Relaxed structures from a DFT study of interstitial C in ZnTe (F-43m)

They can include metastable forms and reference structures, such as a clean host or a free molecule. Learned potentials proposed many of the starting structures, and made any amorphous part.

A periodic cell (CTe64Zn64, charge +2), relaxed in r2SCAN+rVV10:
129
Lattice="-12.1628 0 12.1628 0 12.1628 12.1628 -12.1628 12.1628 0" pbc="T T T"
Zn -6.057 6.061 0.037
Zn -3.134 3.26 0.174
Zn -9.24 12.16 2.924
Zn -6.072 3.04 3.058
Zn -0.175 3.258 3.132
Zn -9.088 6.03 3.073
Zn -3.13 6.237 3.13
Zn -6.125 9.181 3.063
Te -10.68 10.66 4.51
Te -13.677 13.683 4.534
Te -4.564 4.575 4.565
Te -7.606 7.609 4.557
Zn -9.099 9.181 6.039
Zn -9.104 3.04 6.09
Zn -3.058 3.04 6.072
Zn -12.124 6.062 6.105
Zn -6.081 6.105 6.082
Zn -0.037 6.06 6.056
Zn -15.202 9.121 6.087
Zn -3.063 9.182 6.124
Zn -12.16 12.175 6.085
Zn -9.127 15.184 6.079
Te -7.598 4.574 7.599
Te -4.556 7.61 7.607
Te -10.639 7.669 7.557
Te -13.691 10.661 7.585
Te -7.589 10.674 7.592
Te -16.736 13.678 7.59
Te -10.641 13.678 7.596
Te -13.687 16.694 7.584
Zn -11.987 3.263 9.025
Zn -9.032 6.237 9.034
Zn -12.206 21.112 9.024
Zn -6.092 3.039 9.105
Zn -3.075 6.03 9.089
Zn -15.198 6.125 9.128
Zn -18.238 9.121 9.122
Zn -12.155 9.171 9.107
Zn -6.038 9.182 9.102
Zn -15.21 12.175 9.116
Zn -9.122 12.171 9.121
Zn -12.168 15.191 9.119
Zn -6.081 15.186 9.126
Zn -9.117 18.195 9.115
Te -10.6 4.769 10.6
Te -13.701 7.667 10.625
Te -7.555 7.669 10.642
Te -16.742 10.661 10.634
Te -10.642 10.663 10.643
Te -19.795 13.681 10.649
Te -13.689 13.68 10.637
Te -7.596 13.678 10.642
Te -16.743 16.693 10.639
Te -10.638 16.693 10.638
Te -13.701 19.679 10.625
Te -4.508 10.662 10.681
Zn -9.034 3.256 11.989
Zn -6.107 6.059 12.127
Zn -15.302 21.112 12.122
C -12.167 0.97 12.158
Zn -12.163 6.23 12.163
Zn -15.219 9.171 12.171
Zn -9.107 9.172 12.156
Zn -18.241 12.174 12.165
Zn -12.163 12.183 12.163
Zn -6.085 12.176 12.16
Zn -15.208 15.191 12.159
Zn -9.119 15.192 12.167
Zn -12.164 18.187 12.162
Zn -9.024 21.112 12.204
Zn -12.164 23.384 12.162
Te -22.993 13.996 13.497
Te -19.816 10.661 13.645
Te -13.726 4.769 13.725
Te -16.769 7.669 13.686
Te -10.624 7.666 13.701
Te -13.684 10.663 13.684
Te -7.583 10.661 13.692
Te -16.73 13.677 13.684
Te -10.636 13.681 13.69
Te -4.532 13.683 13.678
Te -19.773 16.73 13.703
Te -13.688 16.693 13.688
Te -7.583 16.693 13.688
Te -16.786 19.679 13.709
Te -10.624 19.678 13.701
Te -13.824 22.489 13.825
Zn -9.128 6.123 15.197
Zn -6.088 9.121 15.203
Zn -12.171 9.171 15.218
Zn -15.205 12.171 15.204
Zn -9.116 12.176 15.209
Zn -18.248 15.184 15.198
Zn -12.159 15.192 15.207
Zn -15.211 18.195 15.209
Zn -15.197 24.315 15.198
Zn -12.12 21.112 15.301
Te -19.843 13.662 16.646
Te -16.735 10.674 16.735
Te -10.634 10.661 16.741
Te -13.684 13.678 16.729
Te -7.589 13.678 16.736
Te -22.785 16.731 16.717
Te -16.739 16.687 16.736
Te -10.637 16.693 16.742
Te -19.759 19.763 16.73
Te -16.718 22.796 16.719
Te -13.684 7.669 16.77
Te -13.708 19.679 16.784
Zn -9.124 9.121 18.238
Zn -18.245 12.205 18.243
Zn -12.167 12.175 18.239
Zn -15.2 15.186 18.244
Zn -18.245 18.233 18.243
Zn -18.244 24.309 18.244
Te -22.78 19.68 19.704
Te -13.645 10.662 19.817
Te -16.649 13.665 19.84
Te -10.648 13.683 19.791
Te -19.752 16.687 19.75
Te -13.704 16.735 19.769
Te -16.729 19.763 19.758
Te -19.77 22.796 19.77
Zn -21.293 24.314 21.289
Zn -15.088 12.165 21.399
Te -22.664 22.489 22.664
Te -16.718 16.733 22.784
Te -19.703 19.679 22.779
Te -13.503 13.997 22.984

A periodic cell (CTe64Zn64, atomic moments summing to 1.2 μB), relaxed in r2SCAN+rVV10:
129
Lattice="-12.1628 0 12.1628 0 12.1628 12.1628 -12.1628 12.1628 0" pbc="T T T"
Zn -0.278 0.191 0.219
Zn -0.227 2.869 2.89
Zn -6.079 3.04 3.039
Zn -9.124 6.083 3.04
Zn -3.045 6.083 3.054
Zn -5.988 9.044 3.072
Zn -8.827 11.955 3.22
Te -10.652 10.66 4.541
Te -4.572 4.566 4.568
Te -7.604 7.603 4.561
Te -13.78 13.643 4.613
Zn -9.178 15.209 6.037
Zn -9.118 3.043 6.082
Zn -3.067 3.052 6.103
Zn -12.161 6.085 6.078
Zn -6.085 6.096 6.082
Zn -9.13 9.138 6.064
Zn -6.016 12.141 6.128
Zn -12.179 12.182 6.077
Te -7.596 4.567 7.597
Te -10.635 7.608 7.587
Te -4.553 7.603 7.603
Te -13.678 10.628 7.59
Te -7.601 10.642 7.595
Te -16.716 13.653 7.58
Te -10.649 13.678 7.597
Te -13.672 16.72 7.59
Zn -6.003 3.067 9.054
Zn -9.124 6.091 9.105
Zn -12.165 9.117 9.112
Zn -6.084 9.123 9.113
Zn -3.05 12.145 9.114
Zn -15.191 12.154 9.112
Zn -9.125 12.164 9.117
Zn -12.165 15.204 9.12
Zn -6.12 15.209 9.099
Zn -9.139 18.247 9.111
Zn -15.171 18.261 9.11
Zn -21.334 12.15 9.186
Te -19.642 13.672 10.542
Te -10.65 4.568 10.634
Te -13.677 7.59 10.627
Te -7.6 7.6 10.633
Te -16.706 10.621 10.621
Te -10.643 10.632 10.631
Te -4.576 10.641 10.641
Te -13.679 13.674 10.638
Te -7.611 13.681 10.64
Te -16.691 16.737 10.627
Te -10.65 16.724 10.644
Te -13.67 19.778 10.642
Zn -8.839 3.247 11.931
Zn -6.033 6.121 12.138
Zn -3.072 9.097 12.145
Zn -12.169 6.093 12.177
Zn -15.191 9.114 12.151
Zn -9.119 9.123 12.158
Zn -21.327 9.174 12.15
Zn -18.206 12.148 12.153
Zn -12.16 12.154 12.154
Zn -6.087 12.176 12.168
Zn -15.194 15.207 12.156
Zn -9.131 15.205 12.159
Zn -12.167 18.255 12.166
Zn -6.13 18.267 12.156
Te -21.966 13.539 13.517
Te -13.749 4.598 13.643
Te -16.697 7.567 13.659
Te -10.64 7.602 13.681
Te -19.631 10.524 13.678
Te -13.677 10.632 13.678
Te -7.607 10.64 13.681
Te -16.705 13.675 13.678
Te -10.648 13.677 13.68
Te -4.56 13.684 13.685
Te -13.681 16.724 13.684
Te -7.611 16.719 13.687
Te -19.682 16.785 13.695
Te -16.725 19.767 13.699
Te -10.639 19.768 13.683
Te -13.784 22.742 13.736
C -23.98 13.664 13.764
Zn -9.181 6.031 15.206
Zn -12.162 9.12 15.207
Zn -6.13 9.092 15.209
Zn -15.19 12.157 15.205
Zn -9.13 12.16 15.203
Zn -18.209 15.198 15.199
Zn -12.162 15.205 15.204
Zn -15.195 18.245 15.207
Zn -12.166 21.277 15.192
Zn -15.279 24.287 15.25
Te -22.899 16.583 16.59
Te -13.666 7.583 16.725
Te -16.683 10.624 16.742
Te -10.646 10.641 16.729
Te -13.677 13.681 16.728
Te -7.61 13.682 16.721
Te -16.716 16.729 16.73
Te -10.642 16.723 16.728
Te -19.817 19.728 16.72
Te -13.681 19.766 16.732
Te -19.672 13.693 16.798
Te -16.8 22.765 16.758
Zn -15.194 15.209 18.244
Zn -24.294 18.179 18.187
Zn -18.268 18.241 18.239
Zn -15.22 21.282 18.244
Zn -15.164 9.108 18.263
Zn -6.14 12.148 18.268
Zn -12.162 12.166 18.258
Zn -21.307 21.27 18.256
Te -19.807 16.714 19.733
Te -13.663 10.638 19.784
Te -16.707 13.699 19.783
Te -10.632 13.681 19.771
Te -13.679 16.733 19.766
Te -22.836 19.751 19.761
Te -16.741 19.756 19.758
Te -19.815 22.796 19.798
Zn -12.159 15.2 21.268
Zn -15.22 18.244 21.281
Zn -24.274 21.335 21.341
Zn -18.257 21.279 21.278
Te -13.749 13.731 22.759
Te -16.788 16.75 22.777
Te -19.808 19.788 22.798
Te -22.906 22.93 22.943
Zn -15.259 15.242 24.289

A periodic cell (CTe64Zn64, charge -2), relaxed in r2SCAN+rVV10:
129
Lattice="-12.1628 0 12.1628 0 12.1628 12.1628 -12.1628 12.1628 0" pbc="T T T"
Zn -9.054 6.164 3.078
Zn -6.168 9.011 3.124
Te -13.41 13.49 4.286
Te -4.39 4.452 4.375
Te -10.54 10.548 4.521
Te -7.429 7.37 4.678
Zn -14.774 15.14 5.658
Zn -8.98 8.986 5.977
Zn -12.044 12.074 6.031
Zn -6.04 0.124 6.064
Zn -12.159 6.111 6.083
Zn -15.189 9.161 6.067
Zn -6.071 12.079 6.094
Zn -3.141 8.903 6.184
Zn -5.573 4.787 6.673
Te -16.349 13.735 7.225
Te -13.506 16.615 7.444
Te -4.571 7.266 7.615
Te -10.72 7.731 7.57
Te -7.555 10.523 7.606
Te -13.69 10.709 7.579
Te -10.583 13.612 7.588
Te -7.975 4.672 7.734
C -4.919 3.373 7.941
Zn -15.816 16.948 8.614
Zn -6.01 8.897 9.049
Zn -15.196 6.096 9.112
Zn -18.227 9.167 9.106
Zn -12.207 9.21 9.117
Zn -9.062 12.084 9.092
Zn -3.059 12.082 9.105
Zn -15.187 12.293 9.083
Zn -12.091 15.173 9.096
Zn -6.075 15.18 9.11
Zn -9.335 6.267 9.205
Zn -12.256 21.17 9.204
Zn -6.301 3.242 9.312
Te -13.808 19.532 10.468
Te -13.688 7.633 10.63
Te -4.566 10.524 10.593
Te -16.691 10.71 10.592
Te -19.774 13.617 10.641
Te -7.592 13.649 10.627
Te -10.627 16.728 10.638
Te -10.696 4.562 10.666
Te -7.659 7.64 10.703
Te -10.67 10.691 10.662
Te -13.715 13.785 10.659
Te -16.871 16.812 11.011
Zn -15.106 21.148 12.018
Zn -9.065 3.061 12.098
Zn -18.223 6.085 12.15
Zn -21.271 9.121 12.148
Zn -15.213 9.168 12.137
Zn -6.058 12.084 12.094
Zn -9.103 15.212 12.145
Zn -12.205 18.33 12.093
Zn -12.178 6.105 12.162
Zn -9.147 9.189 12.193
Zn -18.228 12.154 12.181
Zn -12.195 12.241 12.159
Zn -15.26 15.25 12.275
Zn -6.161 6.258 12.374
Te -13.663 4.54 13.637
Te -4.55 13.611 13.615
Te -22.711 13.65 13.581
Te -13.646 22.71 13.578
Te -16.723 7.638 13.652
Te -10.651 7.615 13.691
Te -19.722 10.589 13.679
Te -13.683 10.667 13.677
Te -7.617 10.694 13.715
Te -10.645 13.721 13.694
Te -19.796 16.721 13.732
Te -7.588 16.729 13.665
Te -13.664 16.764 13.702
Te -10.611 19.735 13.652
Te -16.726 13.631 13.755
Te -16.692 19.888 13.758
Zn -12.024 3.048 15.055
Zn -15.155 6.133 15.117
Zn -6.051 15.171 15.131
Zn -15.157 24.238 15.078
Zn -9.127 6.101 15.218
Zn -12.166 9.15 15.203
Zn -6.074 9.206 15.246
Zn -21.247 12.132 15.164
Zn -9.113 12.241 15.247
Zn -18.253 15.194 15.225
Zn -12.184 15.236 15.221
Zn -15.208 18.271 15.203
Zn -12.124 21.265 15.162
Zn -15.236 12.09 15.275
Te -13.665 7.601 16.708
Te -10.638 10.664 16.724
Te -19.744 13.632 16.735
Te -13.693 13.661 16.729
Te -22.769 16.703 16.702
Te -16.719 16.728 16.726
Te -10.663 16.762 16.701
Te -19.756 19.794 16.725
Te -13.678 19.793 16.718
Te -16.697 22.869 16.728
Te -16.724 10.522 16.77
Te -7.614 13.789 16.762
Zn -12.082 6.129 18.201
Zn -21.263 15.174 18.233
Zn -15.207 15.192 18.246
Zn -18.239 18.262 18.238
Zn -9.101 9.165 18.255
Zn -12.238 12.091 18.27
Zn -9.235 15.253 18.301
Te -19.714 22.867 19.731
Te -13.73 10.525 19.763
Te -16.721 13.648 19.756
Te -10.71 13.625 19.761
Te -19.75 16.715 19.752
Te -13.681 16.728 19.755
Te -22.776 19.797 19.768
Te -16.711 19.789 19.751
Zn -9.149 12.141 21.267
Zn -12.182 15.188 21.285
Zn -21.278 18.243 21.272
Te -13.694 13.632 22.777
Te -16.71 16.713 22.782
Te -19.735 19.772 22.775
Te -22.81 22.746 22.764
Zn -15.195 15.171 24.294
Zn -24.293 24.293 24.283

A periodic cell (CTe64Zn64, charge -1, atomic moments summing to 0.5 μB), relaxed in r2SCAN+rVV10:
129
Lattice="-12.1628 0 12.1628 0 12.1628 12.1628 -12.1628 12.1628 0" pbc="T T T"
Zn -6.112 6.071 0.045
Zn -9.085 9.065 0.055
Zn -3.239 3.1 0.183
Zn -6.146 3.025 3.121
Zn -9.144 6.079 3.074
Zn -3.063 6.102 3.104
Zn -6.078 9.13 3.072
Te -10.67 10.65 4.497
Te -13.69 13.661 4.506
Te -4.592 4.562 4.6
Te -7.611 7.606 4.581
Zn -9.161 9.161 6.049
Zn -12.171 12.163 6.037
Zn -9.143 15.191 6.049
Zn -12.155 18.199 6.042
Zn -9.11 3.08 6.141
Zn -12.187 6.128 6.058
Zn -6.088 6.104 6.122
Zn -6.133 12.185 6.053
Zn -15.187 15.18 6.051
Te -10.665 7.627 7.583
Te -4.554 7.625 7.624
Te -13.693 10.635 7.571
Te -7.626 10.649 7.588
Te -16.717 13.662 7.577
Te -10.655 13.67 7.586
Te -13.681 16.705 7.587
Te -7.613 4.59 7.661
Zn -12.192 9.128 9.116
Zn -6.104 9.142 9.13
Zn -15.203 12.147 9.107
Zn -9.138 12.167 9.122
Zn -18.238 15.173 9.113
Zn -12.164 15.193 9.116
Zn -6.103 15.205 9.125
Zn -15.186 18.25 9.12
Zn -9.122 18.225 9.112
Zn -15.216 6.06 9.165
Zn -9.195 6.11 9.156
Zn -18.15 8.993 9.155
Zn -3.096 12.233 9.188
Te -7.624 7.612 10.636
Te -16.715 10.622 10.638
Te -10.662 10.638 10.643
Te -19.762 13.64 10.607
Te -13.687 13.667 10.639
Te -7.617 13.676 10.649
Te -16.713 16.709 10.622
Te -10.645 16.71 10.64
Te -13.681 19.772 10.64
Te -10.73 4.649 10.669
Te -13.706 7.613 10.656
Te -4.587 10.626 10.656
Zn -11.416 0.784 10.944
Zn -9.18 3.065 12.093
Zn -6.079 6.087 12.127
Zn -18.235 12.165 12.149
Zn -12.192 6.124 12.213
Zn -15.221 9.12 12.186
Zn -9.143 9.122 12.168
Zn -12.177 12.154 12.175
Zn -6.092 12.158 12.172
Zn -15.199 15.203 12.161
Zn -9.133 15.197 12.173
Zn -12.155 18.26 12.151
Zn -15.147 21.354 12.22
Te -22.877 13.633 13.493
Te -13.548 22.932 13.498
Te -19.765 16.702 13.61
Te -16.712 19.759 13.642
Te -13.734 4.597 13.721
Te -16.739 7.597 13.711
Te -10.651 7.612 13.71
Te -19.743 10.637 13.687
Te -13.692 10.633 13.706
Te -7.616 10.628 13.688
Te -16.709 13.668 13.681
Te -10.653 13.67 13.696
Te -13.671 16.716 13.677
Te -7.629 16.706 13.724
Te -10.658 19.753 13.715
Te -4.659 13.647 13.798
Zn -12.173 2.985 15.093
Zn -21.354 12.187 15.088
Zn -12.272 21.364 15.103
Zn -15.118 24.223 15.095
Zn -9.124 6.029 15.154
Zn -12.18 9.101 15.22
Zn -9.126 12.148 15.211
Zn -15.194 12.171 15.233
Zn -18.276 15.193 15.158
Zn -12.166 15.203 15.219
Zn -15.216 18.244 15.175
Zn -18.236 21.256 15.172
Te -10.627 10.59 16.711
Te -19.816 13.669 16.659
Te -22.828 16.671 16.656
Te -16.739 16.693 16.675
Te -19.753 19.698 16.668
Te -13.691 19.772 16.672
Te -16.676 22.763 16.659
Te -13.701 7.622 16.775
Te -16.72 10.652 16.753
Te -7.639 13.649 16.785
Te -13.659 13.674 16.762
Te -10.655 16.71 16.767
Zn -12.13 12.116 18.238
Zn -15.245 15.196 18.23
Zn -18.239 18.21 18.22
Zn -21.262 21.206 18.201
Zn -15.209 21.255 18.223
Zn -18.172 24.283 18.18
Zn -15.176 9.189 18.316
Te -19.545 22.585 19.644
Te -10.257 13.301 19.666
Te -16.77 13.685 19.745
Te -19.78 16.703 19.739
Te -13.758 16.786 19.701
Te -22.802 19.719 19.727
Te -16.688 19.689 19.746
Te -13.67 10.713 19.843
Zn -24.305 21.261 21.257
Zn -20.953 23.97 21.266
C -11.289 13.885 21.372
Zn -12.543 15.334 21.4
Te -22.679 22.667 22.748
Te -16.781 16.737 22.832
Te -19.76 19.72 22.817
Te -13.985 13.737 23.016

A periodic cell (CTe64Zn64, charge +1, atomic moments summing to 0.5 μB), relaxed in r2SCAN+rVV10:
129
Lattice="-12.1628 0 12.1628 0 12.1628 12.1628 -12.1628 12.1628 0" pbc="T T T"
Zn -9.119 6.093 3.04
Zn -6.072 9.1 3.033
Zn -12.16 15.196 3.041
Zn -3.042 0.015 3.052
Zn -6.084 3.03 3.055
Zn -3.035 6.047 3.055
Zn -12.148 9.184 3.055
Te -4.568 4.547 4.58
Te -7.607 7.612 4.562
Te -10.623 10.695 4.578
Te -13.684 13.693 4.574
Zn -9.125 3.06 6.077
Zn -12.16 6.097 6.081
Zn -6.084 6.098 6.073
Zn -15.229 9.142 6.107
Zn -9.121 9.145 6.08
Zn -18.255 12.167 6.107
Zn -12.165 12.19 6.1
Zn -15.21 15.199 6.096
Zn -9.119 15.17 6.081
Zn -12.144 18.181 6.129
Te -4.59 7.703 7.532
Te -7.6 4.577 7.598
Te -10.639 7.615 7.595
Te -13.671 10.63 7.603
Te -7.618 10.697 7.582
Te -16.721 13.68 7.636
Te -10.721 13.721 7.684
Te -13.724 16.707 7.665
Zn -3.012 6.272 9.018
Zn -6.071 3.065 9.126
Zn -9.127 6.093 9.114
Zn -12.171 9.101 9.131
Zn -6.098 9.187 9.107
Zn -15.312 12.008 9.074
Zn -21.258 12.168 9.107
Zn -9.138 12.191 9.129
Zn -6.079 15.195 9.122
Zn -9.157 18.185 9.116
Zn -12.305 15.196 9.271
Te -16.886 17.071 10.476
Te -10.62 4.542 10.628
Te -13.665 7.549 10.635
Te -7.671 7.698 10.612
Te -16.758 10.471 10.604
Te -10.652 10.64 10.636
Te -4.566 10.677 10.634
Te -19.727 13.68 10.638
Te -7.612 13.692 10.648
Te -13.668 19.845 10.63
Te -10.696 16.705 10.688
Te -13.831 13.37 10.811
Zn -18.294 12.006 12.044
Zn -21.255 9.141 12.134
C -15.253 14.23 12.116
Zn -15.231 16.141 12.13
Zn -12.078 18.41 12.139
Zn -12.144 0.017 12.155
Zn -12.142 6.044 12.163
Zn -6.183 6.268 12.188
Zn -15.195 9.03 12.166
Zn -9.157 9.155 12.196
Zn -3.042 9.186 12.163
Zn -6.089 12.182 12.17
Zn -21.267 15.199 12.153
Zn -9.131 15.198 12.175
Zn -3.036 15.191 12.165
Zn -6.087 18.206 12.169
Zn -12.103 12.011 12.304
Te -16.559 13.363 13.531
Te -19.699 16.705 13.642
Te -13.677 4.543 13.685
Te -10.594 7.53 13.691
Te -16.729 7.552 13.699
Te -13.627 10.461 13.736
Te -19.761 10.629 13.692
Te -7.616 10.665 13.693
Te -22.787 13.694 13.679
Te -10.658 13.677 13.701
Te -4.562 13.684 13.691
Te -7.614 16.704 13.701
Te -16.736 19.843 13.696
Te -10.588 19.847 13.71
Te -13.672 22.839 13.687
Te -13.556 17.016 13.808
Zn -18.094 15.188 15.057
Zn -6.104 9.169 15.236
Zn -21.263 12.189 15.197
Zn -9.125 12.165 15.232
Zn -12.176 15.219 15.192
Zn -21.231 18.184 15.219
Zn -12.087 8.984 15.276
Zn -15.062 12.009 15.259
Zn -15.228 18.41 15.285
Te -19.681 13.719 16.644
Te -16.729 10.639 16.712
Te -10.629 10.608 16.731
Te -13.667 13.676 16.706
Te -7.606 13.681 16.745
Te -22.791 16.691 16.731
Te -16.678 16.703 16.667
Te -10.65 16.738 16.716
Te -19.751 19.745 16.724
Te -16.727 22.83 16.747
Te -13.671 7.531 16.77
Te -13.655 19.848 16.775
Zn -15.166 9.155 18.205
Zn -18.231 12.19 18.226
Zn -12.132 12.162 18.231
Zn -15.19 15.201 18.234
Zn -18.248 18.183 18.206
Zn -21.277 21.256 18.254
Te -13.669 10.664 19.744
Te -13.663 16.709 19.748
Te -16.718 19.694 19.728
Te -16.713 13.692 19.753
Te -10.621 13.679 19.753
Te -19.768 16.691 19.758
Te -22.807 19.743 19.777
Te -19.757 22.772 19.77
Zn -18.297 21.152 21.229
Zn -12.13 9.17 21.261
Zn -15.191 12.178 21.273
Zn -12.148 15.191 21.275
Zn -15.197 18.205 21.277
Te -13.671 13.683 22.8
Te -16.72 16.701 22.806
Te -19.798 19.693 22.806
Te -22.777 22.828 22.799

A periodic cell (CTe27Zn27, charge +2), relaxed in r2SCAN+rVV10:
55
Lattice="9.1221 0 -9.1221 0 9.1221 -9.1221 9.1221 9.1221 0" pbc="T T T"
Zn 9.108 9.088 -18.198
Zn 15.204 15.196 -18.223
Te 10.644 10.617 -16.74
Te 13.685 13.655 -16.738
Te 16.709 16.696 -16.71
Zn 6.106 9.092 -15.184
Zn 12.114 9.095 -15.201
Zn 9.122 11.987 -15.176
Zn 15.209 12.185 -15.207
Zn 12.317 15.214 -15.198
Zn 18.232 15.193 -15.198
Te 10.484 13.826 -13.821
Te 10.617 7.582 -13.683
Te 13.666 10.626 -13.724
Te 16.709 13.673 -13.682
Te 7.563 10.621 -13.65
Te 13.688 16.747 -13.645
Zn 9.113 3.075 -12.172
Zn 6.113 6.103 -12.189
Zn 12.125 6.076 -12.177
Zn 9.101 9.097 -12.184
Zn 15.13 9.158 -12.112
Zn 12.268 12.037 -12.039
Zn 9.087 15.226 -11.999
Te 10.645 4.54 -10.651
Te 7.569 7.623 -10.643
Te 13.665 7.56 -10.64
Te 4.549 10.647 -10.636
Te 10.583 10.627 -10.637
Te 16.757 10.613 -10.647
Te 7.569 13.659 -10.622
Te 13.662 13.748 -10.649
Te 10.649 16.742 -10.613
Zn 9.142 6.116 -9.258
Zn 14.975 11.947 -9.331
Zn 12.202 9.164 -9.174
Zn 12.153 3.042 -9.121
Zn 2.991 6.095 -9.074
Zn 6.06 9.146 -9.117
Zn 9.099 12.19 -9.096
Te 4.528 7.623 -7.616
Te 7.574 10.656 -7.613
Te 10.627 13.672 -7.593
Te 10.552 7.504 -7.486
Te 13.663 10.616 -7.543
Te 7.792 4.748 -7.387
Zn 3.012 3.073 -6.061
Zn 5.92 6.123 -6.051
C 9.139 6.126 -6.05
Zn 9.124 9.28 -6.068
Te 7.688 7.514 -4.642
Te 4.535 4.547 -4.541
Te 10.656 10.669 -4.524
Zn 3.032 0.02 -3.017
Zn 6.057 3.05 -3.028

A periodic cell (CTe27Zn27, atomic moments summing to 1.2 μB), relaxed in r2SCAN+rVV10:
55
Lattice="9.1221 0 -9.1221 0 9.1221 -9.1221 9.1221 9.1221 0" pbc="T T T"
Zn 15.294 15.264 -18.188
Te 10.625 10.609 -16.885
Te 16.897 16.824 -16.904
Te 13.748 13.664 -16.764
Zn 18.172 15.279 -15.274
Zn 15.34 18.147 -15.32
Zn 12.188 15.13 -15.235
Te 10.638 13.605 -13.759
Te 13.873 16.548 -13.803
Te 10.636 7.607 -13.742
Te 7.614 10.61 -13.736
Te 13.642 10.618 -13.737
Te 16.776 13.639 -13.717
Zn 12.138 6.149 -12.175
Zn 9.141 9.126 -12.201
Zn 15.136 9.142 -12.161
Zn 6.15 12.142 -12.174
Zn 12.153 12.143 -12.185
Zn 9.15 15.136 -12.21
Zn 6.161 5.991 -12.136
Zn 3.391 8.821 -12.136
Zn 8.874 3.187 -11.895
Te 7.617 7.598 -10.663
Te 4.614 10.616 -10.663
Te 10.65 10.616 -10.652
Te 13.659 13.658 -10.65
Te 10.782 16.566 -10.727
Te 10.656 4.643 -10.606
Te 13.687 7.572 -10.629
Te 7.632 13.67 -10.637
Te 16.453 10.656 -10.495
Zn 9.096 6.111 -9.097
Zn 6.125 9.128 -9.112
Zn 12.169 9.111 -9.133
Zn 9.158 12.157 -9.126
Zn 5.924 3.09 -8.98
Zn 3.078 6.028 -9.047
Te 7.57 4.579 -7.583
Te 4.6 7.586 -7.598
Te 10.669 7.559 -7.599
Te 7.653 10.625 -7.576
Te 10.635 13.658 -7.555
Te 13.632 10.589 -7.516
Zn 9.116 2.988 -6.183
Zn 3.009 9.13 -6.178
Zn 3.113 3.131 -6.051
Zn 9.137 9.062 -6.092
Zn 6.084 12.141 -6.077
Zn 6.109 6.119 -6.019
Te 10.97 10.341 -4.638
Te 4.593 4.586 -4.495
Te 7.629 7.629 -4.499
C 10.095 10.716 -2.794
Zn 0.694 0.664 -1.031
Zn 3.073 3.07 -0.019

A periodic cell (CTe64Zn64, charge -2), relaxed in r2SCAN+rVV10:
129
Lattice="-12.1628 0 12.1628 0 12.1628 12.1628 -12.1628 12.1628 0" pbc="T T T"
Zn -9.092 6.161 2.972
Te -4.561 4.57 4.546
Te -7.612 7.636 4.534
Te -10.657 10.633 4.555
Te -13.685 13.683 4.554
Zn -9.092 3.078 6.022
Zn -6.155 6.047 6.041
Zn -6.049 0.022 6.051
Zn -3.04 3.054 6.075
Zn -3.287 8.949 6.124
Zn -9.199 9.068 6.09
Zn -6.16 12.099 6.135
Zn -12.176 12.152 6.084
Te -7.623 4.556 7.598
Te -10.722 7.526 7.588
Te -13.69 10.63 7.602
Te -7.705 10.581 7.644
Te -16.704 13.691 7.603
Te -10.656 13.679 7.601
Te -13.676 16.734 7.595
Te -4.702 7.46 7.683
Zn -9.053 0.065 9.07
Zn -6.066 3.07 9.118
Zn -9.177 6.049 9.124
Zn -18.165 9.14 9.11
Zn -12.186 9.089 9.129
Zn -15.189 12.168 9.145
Zn -12.173 15.2 9.131
Zn -6.178 9.073 9.158
Zn -9.197 12.137 9.159
Zn -15.205 18.216 9.155
Zn -3.298 12.117 9.287
Te -13.692 19.892 10.511
Te -13.716 7.576 10.642
Te -19.728 13.705 10.642
Te -7.616 13.692 10.594
Te -10.637 16.787 10.571
Te -10.659 4.519 10.665
Te -7.672 7.543 10.681
Te -10.717 10.626 10.688
Te -16.697 10.661 10.676
Te -13.685 13.693 10.671
Te -16.713 16.702 10.676
Te -4.709 10.552 10.772
Zn -12.167 18.398 12.006
Zn -18.228 6.112 12.116
Zn -21.272 9.197 12.099
Zn -9.094 15.257 12.065
Zn -12.175 6.074 12.152
Zn -9.176 9.098 12.179
Zn -15.139 9.184 12.237
Zn -6.166 12.188 12.194
Zn -18.146 12.3 12.224
Zn -21.254 15.202 12.179
Zn -18.257 18.215 12.183
Zn -15.213 21.248 12.187
Zn -12.245 12.147 12.264
Zn -15.257 15.15 12.261
Te -13.686 16.906 13.493
Te -19.758 10.696 13.632
Te -10.563 13.72 13.568
Te -7.585 16.755 13.635
Te -10.63 19.827 13.61
Te -13.698 4.548 13.682
Te -16.715 7.605 13.663
Te -10.664 7.563 13.708
Te -7.634 10.629 13.68
Te -22.805 13.669 13.68
Te -4.561 13.679 13.659
Te -19.741 16.683 13.721
Te -16.718 19.72 13.7
Te -13.678 22.802 13.665
Te -16.593 13.586 13.827
Te -13.761 10.726 13.874
Zn -11.936 15.527 14.846
Zn -18.273 9.132 15.131
Zn -12.155 3.045 15.196
Zn -15.19 6.108 15.206
Zn -6.072 9.118 15.172
Zn -12.149 9.167 15.178
Zn -21.264 12.168 15.218
Zn -9.109 12.203 15.16
Zn -3.039 12.162 15.186
Zn -18.092 15.21 15.207
Zn -6.07 15.231 15.159
Zn -21.259 18.227 15.201
Zn -12.174 21.265 15.198
Zn -15.266 18.135 15.256
Te -13.602 14.193 16.21
Zn -14.491 11.748 16.552
Te -13.709 7.646 16.746
Te -10.578 10.685 16.672
Te -19.74 13.682 16.721
Te -7.567 13.701 16.685
Te -22.807 16.721 16.733
Te -10.561 16.808 16.66
Te -13.689 19.724 16.703
Te -19.74 19.763 16.7
Te -16.704 22.792 16.706
Te -16.839 10.571 16.766
Te -16.602 16.586 16.842
Zn -12.014 12.56 17.852
Zn -18.163 18.192 18.117
Zn -12.169 6.114 18.223
Zn -9.064 9.179 18.182
Zn -21.266 15.186 18.237
Zn -12.244 18.115 18.224
Zn -15.189 21.251 18.232
C -13.798 12.013 18.418
Zn -14.445 13.899 18.699
Te -10.557 13.733 19.714
Te -13.766 16.515 19.661
Te -19.767 16.768 19.713
Te -16.701 19.728 19.744
Te -22.798 19.84 19.696
Te -19.706 22.817 19.748
Te -16.832 13.636 19.81
Te -14.089 10.53 19.876
Zn -12.148 9.279 21.136
Zn -12.144 15.217 21.229
Zn -15.154 18.151 21.21
Zn -21.279 18.306 21.212
Zn -18.28 15.249 21.254
Te -13.711 13.649 22.747
Te -22.793 22.875 22.73
Te -16.722 16.721 22.782
Te -19.752 19.8 22.764
Zn -12.172 12.183 24.291
Zn -15.194 15.189 24.287
